Tetragonal HgSWO6 from first principles

HgSWO6 was built from HgTeWO6 (P-421m; itself made from CdTeMoO6 by substitution) by replacing Te by S.

Method
The geometry is from rev-vdW-DF2 (VASP, 520 eV cutoff) under symmetry constraints. Single-point runs followed with the hybrid PBE0@PBE (GPAW) and r2SCAN+rVV10 (VASP).

Computing times, on virtual CPUs of a shared server
Method | k-points | One run
rev-vdW-DF2 (VASP) | 4×4×3 | not given
r2SCAN+rVV10 (VASP) | 4×4×3 | not given
PBE0@PBE (GPAW) | 3×3×1 | 2 min on 4 CPUs
One run is the wall time to compute the 18-atom cell from scratch, at fixed geometry with those k-points, plus any analysis of its bands, orbitals and charges, which differs between methods.

A machine-learned potential finds that this structure, once disturbed, distorts and gains at least 110 meV per atom. Spin-orbit coupling is left out of the properties listed below, though the crystal holds Hg and W. The formation energy's elemental references include the S8 molecule.

Structure
The crystal is tetragonal (P-421m). Its primitive cell in POSCAR format:
HgSWO6
1.0
0 -5.4768 0
5.4768 0 0
0 0 8.3338
O S W Hg
12 2 2 2
Direct
0.8194 0.6806 0.0443
0.1806 0.3194 0.0443
0.3408 0.1592 0.3468
0.6592 0.8408 0.3468
0.6938 0.8062 0.6926
0.3062 0.1938 0.6926
0.1592 0.6592 0.6532
0.8062 0.3062 0.3074
0.8408 0.3408 0.6532
0.3194 0.8194 0.9557
0.6806 0.1806 0.9557
0.1938 0.6938 0.3074
0 0.5 0.7553
0.5 0 0.2447
0 0.5 0.171
0.5 0 0.829
0 0 0.5
0.5 0.5 0.5

Properties
Band gap (eV): rev-vdW-DF2 gives 1.68, PBE0@PBE gives 3.85, r2SCAN+rVV10 gives 1.94
Formation energy (eV/atom): rev-vdW-DF2 gives −1.332
Volume per atom (Å³): rev-vdW-DF2 gives 13.89
Harmonic-mean hole mass (m_e): rev-vdW-DF2 gives 3.17

In rev-vdW-DF2 the gap is indirect; the valence edge is mainly O p; the conduction edge is mainly O p, S p and Hg s.